Tetragonal P2O2Se from first principles

P2O2Se was modelled from P2O2S (I4/mmm; itself made from Bi2O2Se by substitution) by replacing S by Se.

Method
VASP relaxed the cell in PBEsol, with PBE PAW potentials (O, P, Se), a 520 eV cutoff, Gaussian smearing of 0.1 eV. A copy was also relaxed with the machine-learned potential MACE-MPA-0.

Computing times, on virtual CPUs of a shared server
Method | k-points | One run
PBEsol (VASP) | 12×12×12 | 2 min on 1 CPU
r2SCAN (VASP) | 12×12×12 | 6.2 min on 2 CPUs
MACE-MPA-0 | n/a | under 1 s on 1 CPU
One run is the wall time to compute the 5-atom cell from scratch, at fixed geometry with those k-points, plus any analysis of its bands, orbitals and charges, which differs between methods.

A machine-learned potential finds that this structure, once disturbed, distorts and gains at least 656 meV per atom. The density of states is a broadened average over interpolated bands, and can be 20% or more from the value at the Fermi level itself. The orbitals' densities at the program's own Fermi level add up to more than the PBEsol density of states. Two such values in three are over 10% too low, and some by half. The formation energy's elemental references include orthorhombic P.

Structure
data_P2O2Se
_symmetry_space_group_name_H-M 'I4/mmm'
_symmetry_Int_Tables_number 139
_cell_length_a 3.412
_cell_length_b 3.412
_cell_length_c 10.49
_cell_angle_alpha 90
_cell_angle_beta 90
_cell_angle_gamma 90
loop_
_atom_site_label
_atom_site_fract_x
_atom_site_fract_y
_atom_site_fract_z
O1 0 0.5 0.25
P1 0 0 0.35
Se1 0 0 0

Stability
At 0 K, MACE-MPA-0 finds it unstable, with imaginary vibration at the zone centre (down to 377i cm⁻¹).

Properties
Property | PBEsol | MACE-MPA-0
Formation energy (eV/atom) | −0.394 | −0.227
Volume per atom (Å³) | 12.21 | 14.12
Density of states at E_F (states/eV per atom) | 0.11 | n/a

It has no band gap in PBEsol.